Relaxed structures: WSn3S5Se3

In WSn3S5Se3, one S atom in 10 (site 1 of 3) was replaced by P, As or Bi. All runs used one cell of 24 atoms, in which the atoms and the lattice relaxed.

WSn3S5Se3 (Cm), relaxed in HSE06:
{"group": "Cm", "cell": {"a": 12.805, "b": 7.619, "c": 7.363, "beta": 124.48}, "sites": [["S", "2a", 0.3688, 0.5, 0.1181], ["S", "4b", 0.1217, 0.2802, 0.6055], ["S", "4b", 0.1295, 0.2752, 0.1522], ["Se", "2a", 0.3668, 0, 0.6245], ["Se", "2a", 0.3709, 0.5, 0.625], ["Se", "2a", 0.3889, 0, 0.1181], ["Sn", "2a", 0.1222, 0.5, 0.8825], ["Sn", "4b", 0.3715, 0.2474, 0.3592], ["W", "2a", 0.1371, 0.5, 0.398]]}

P substituting for S (site 1 of 3) in WSn3S5Se3 (Cm), 1 in 10, relaxed in r2SCAN:
24
Lattice="2.1884 -3.8387 6.0979 2.1777 3.8203 6.0903 -10.6137 -3.8209 5.9933" pbc="T T T"
Se 0.096 -0.019 2.32
Sn -0.889 -1.985 3.922
S -5.257 -2.064 5.08
S 1.086 1.666 5.187
S 1.207 -1.841 5.279
S -2.03 -0.11 5.341
Sn -6.383 -3.887 6.793
Sn 0.113 -0.175 6.797
Se -4.133 -3.726 8.255
P -7.465 -1.957 8.349
Se -4.087 0.031 8.269
Se 2.288 -0.056 8.376
S -1.084 -1.719 8.485
S -0.939 1.685 8.451
W -8.328 -3.567 9.657
W -2.141 0.223 9.739
Sn -5.348 -5.778 9.844
Sn -5.235 -1.958 9.95
Sn 1.038 -1.997 9.932
S -3.015 -1.664 11.22
Se -6.495 -3.833 11.412
S -6.298 -0.118 11.397
Se -0.064 -0.028 11.411
S -5.371 -1.695 14.526

P substituting for S (site 1 of 3) in WSn3S5Se3 (Cm), 1 in 10, relaxed in PBEsol:
24
Lattice="2.1836 -3.7823 6.022 2.1619 3.7811 6.0292 -10.4787 -3.7463 5.8903" pbc="T T T"
Se 0.144 -0.008 2.269
Sn -0.864 -1.96 3.846
S -5.172 -1.983 5.001
S 1.1 1.691 5.149
S 1.26 -1.782 5.181
S -2.027 -0.112 5.287
Sn -6.311 -3.782 6.696
Sn 0.129 -0.156 6.737
Se -3.998 -3.661 8.12
Se -4.017 0.047 8.096
P -7.407 -1.867 8.217
Se 2.359 -0.073 8.269
S -1.088 -1.711 8.376
S -0.897 1.681 8.353
W -8.198 -3.49 9.594
W -2.129 0.208 9.638
Sn -5.259 -5.686 9.668
Sn 1.037 -1.974 9.804
Sn -5.192 -1.911 9.796
S -2.944 -1.616 11.076
S -6.26 -0.064 11.227
Se -6.387 -3.79 11.323
Se -0.065 -0.013 11.299
S -5.303 -1.649 14.34

As substituting for S (site 1 of 3) in WSn3S5Se3 (Cm), 1 in 10, relaxed in r2SCAN:
24
Lattice="2.1203 -3.8291 6.1464 2.1256 3.8463 6.155 -10.7171 -3.8373 6.1786" pbc="T T T"
Se 0.04 -0.023 2.36
Sn -1.209 -1.852 3.896
S -5.22 -2.127 5.072
S 0.978 -1.622 5.306
S 1.163 1.762 5.301
S -2.111 0.121 5.378
Sn -0.014 0.161 6.902
Sn -6.483 -3.164 7.034
Se -4.33 -4.015 8.197
Se -4.221 -0.14 8.435
S -1.045 -1.685 8.472
Se 2.175 0.075 8.467
S -1.181 1.721 8.579
As -7.8 -1.82 8.869
W -8.531 -4.009 9.939
W -2.264 -0.27 9.877
Sn -5.356 -5.834 9.956
Sn 1.154 -1.859 10.065
Sn -5.418 -2.048 10.249
S -2.991 -1.845 11.259
Se -0.157 0.005 11.509
Se -6.586 -4.087 11.636
S -6.225 -0.053 11.739
S -5.549 -1.739 14.792

As substituting for S (site 1 of 3) in WSn3S5Se3 (Cm), 1 in 10, relaxed in HSE06:
24
Lattice="2.1149 -3.8295 6.1432 2.1289 3.8651 6.1602 -10.6843 -3.8524 6.1644" pbc="T T T"
Se 0.028 -0.012 2.38
Sn -1.199 -1.843 3.895
S -5.202 -2.148 5.065
S 0.961 -1.607 5.296
S 1.17 1.759 5.296
S -2.086 0.143 5.371
Sn -0.002 0.164 6.895
Sn -6.454 -3.187 7.033
Se -4.339 -4.095 8.158
Se -4.205 -0.119 8.447
S -1.03 -1.663 8.457
Se 2.161 0.081 8.477
S -1.151 1.72 8.58
As -7.779 -1.832 8.847
W -8.49 -3.996 9.914
W -2.256 -0.262 9.853
Sn -5.341 -5.832 9.982
Sn 1.158 -1.843 10.075
Sn -5.391 -2.058 10.258
S -2.927 -1.837 11.227
Se -0.153 0.037 11.487
Se -6.591 -4.095 11.629
S -6.174 -0.035 11.74
S -5.537 -1.729 14.803

Bi substituting for S (site 1 of 3) in WSn3S5Se3 (Cm), 1 in 10, relaxed in r2SCAN:
24
Lattice="2.086 -3.8496 6.3601 2.2662 3.9134 6.3343 -11.1165 -4.143 6.4049" pbc="T T T"
Se 0.196 -0.088 2.604
Sn -1.231 -1.944 4.164
S -5.556 -2.197 5.194
S 1.173 -1.88 5.547
S -2.162 -0.032 5.641
S 1.174 1.464 5.592
Sn -6.72 -3.728 6.999
Sn -0.15 -0.142 7.224
Se -4.507 -3.856 8.582
Se -4.151 -0.201 8.723
S -7.952 -5.569 8.891
Se 2.49 -0.121 8.873
S -1.137 1.631 8.954
S -1.168 -1.771 9.084
Bi -8.502 -1.809 9.186
Sn -5.664 -5.963 10.017
W -2.109 0.072 10.316
Sn -5.171 -2.072 10.394
Sn 1.031 -2.011 10.489
W -9.033 -4.444 10.655
S -7.012 -0.549 11.024
Se -6.775 -4.081 11.707
S -3.313 -1.691 11.928
Se -0.242 -0.041 11.946

Bi substituting for S (site 1 of 3) in WSn3S5Se3 (Cm), 1 in 10, relaxed in PBEsol:
24
Lattice="2.0767 -3.7863 6.2413 2.2312 3.8406 6.2191 -11.024 -4.0333 6.2966" pbc="T T T"
Se 0.212 -0.072 2.504
Sn -1.215 -1.911 4.072
S -5.534 -2.107 5.103
S 1.159 -1.874 5.464
S 1.179 1.466 5.492
S -2.176 -0.02 5.556
Sn -6.713 -3.651 6.894
Sn -0.16 -0.125 7.119
Se -4.432 -3.825 8.369
Se -4.112 -0.211 8.517
Se 2.475 -0.067 8.647
S -1.16 1.653 8.786
S -1.194 -1.752 8.914
Bi -8.404 -1.705 9.066
Sn -5.636 -5.899 9.815
Sn -5.117 -2.062 10.201
W -2.123 0.085 10.161
Sn 1.021 -1.958 10.287
W -8.963 -4.331 10.464
S -6.912 -0.467 10.945
Se -6.723 -4.004 11.506
S -3.254 -1.645 11.732
Se -0.26 -0.022 11.782
S -5.681 -1.636 14.91

Bi substituting for S (site 1 of 3) in WSn3S5Se3 (Cm), 1 in 10, relaxed in HSE06:
24
Lattice="1.9726 -4.0236 6.5057 2.4252 4.0506 6.3629 -11.503 -4.7862 6.6006" pbc="T T T"
Se 0.191 -0.275 2.706
Sn -1.304 -2.108 4.291
S -5.84 -2.542 5.404
S 1.307 1.359 5.43
S 1.094 -2.232 5.626
S -2.096 -0.084 5.745
Sn -7.115 -4.136 7.001
Sn -0.2 -0.211 7.437
Se -4.939 -4.186 8.819
Se -4.161 -0.143 8.776
Se 2.54 -0.35 9.035
S -1.246 -1.858 9.247
S -1.217 1.591 9.19
Bi -8.885 -2.557 9.763
Sn -5.114 -2.029 10.205
Sn -5.997 -6.225 10.346
W -2.091 -0.021 10.455
Sn 0.962 -2.264 10.652
W -9.485 -5.466 10.977
S -7.143 -1.231 11.189
S -3.422 -1.866 11.928
Se -0.274 -0.178 12.047
Se -7.399 -4.966 12.159
S -5.87 -2.301 15.591
